Crystal record: TiTaCuC (R3m)

This crystal was modelled from TiTaAuC (R3m) by replacing Au by Cu.

The geometry is from r2SCAN (our DFT code, 500 eV cutoff) under symmetry constraints. Values from PBEsol (our DFT code) follow a separate relaxation.

Computing times, on virtual CPUs of a shared AMD EPYC server
Method | k-points | One run
r2SCAN (our DFT code) | 13×13×13 | 67 s on 1 CPU
PBEsol (our DFT code) | 13×13×13 | 35 s on 1 CPU
TM (VASP) | 13×13×13 | not given
HSE06 (our DFT code) | 11×11×11 | 45 s on 6 CPUs
One run is the wall time to compute the 4-atom cell from scratch, at fixed geometry with those k-points, plus any analysis of its bands, orbitals and charges, which differs between methods.

The formation energy's elemental references include diamond-cubic C. The plasma energy is the unscreened one, from the bands' slopes on the Fermi surface, which was sampled on a fine grid of its own, and not on the k-mesh. It is not the plasmon's energy, which is shifted by transitions between bands. Among metals that have been measured, Drude fits to optical data mostly come within 10% of such values for simple and noble metals. They are up to about 40% lower for transition metals and their compounds, and lower still for strongly correlated ones. The mean over directions is a root mean square, and can be far from the value in any one direction: here the values in the basal plane and along c differ by a factor of up to 1.5. Spin-orbit coupling can matter with Ta: in tests on metals with 5d elements, it lowered the plasma energy by 5% typically and 17% at most. The product ρλ of resistivity and mean free path follows from the Fermi surface alone, which was sampled on a fine grid of its own, and not on the k-mesh. It assumes one mean free path λ for all electrons, and gives neither ρ nor λ by itself. The smaller it is, the less resistivity a thin film's or wire's surfaces add. As a guide to real films it is rough: among metals that have been measured, fits to resistivity against thickness match it for some, and are larger for most, at times tenfold. The mean over directions is a harmonic one, and can be far from the value in any one direction: here the values in the basal plane and along c differ by a factor of up to 1.8. Spin-orbit coupling can matter with Ta: in tests on W and Pt, it raised ρλ by 10 to 25%.

Method | Formation energy (eV/atom) | Volume per atom (Å³) | Drude plasma energy (mean over directions), in eV | Resistivity times mean free path, ρλ (mean over directions), in 10⁻¹⁶ Ω m²
r2SCAN | −0.411 | 13.40 | 2.60 | 22.5
PBEsol | −0.381 | 13.13 | 2.42 | 24.2

It has no band gap in r2SCAN, and the states at the Fermi level are mainly Ti d and Ta d. It has none in HSE06 either.

At 0 K, PBEsol finds an imaginary vibration in a supercell of 500 atoms, which may only come from too few k-points, though PBEsol in the program VASP finds no imaginary vibration at the zone centre.

The crystal is trigonal (R3m). Its primitive cell in fractional coordinates:
a, b, c = 3.061, 3.061, 6.837 Å; α, β, γ = 102.94°, 90°, 120°
C 0.6111 0.2222 0.8333
Ti 0.0034 0.0067 0.0101
Ta 0.2162 0.4323 0.6485
Cu 0.776 0.552 0.3279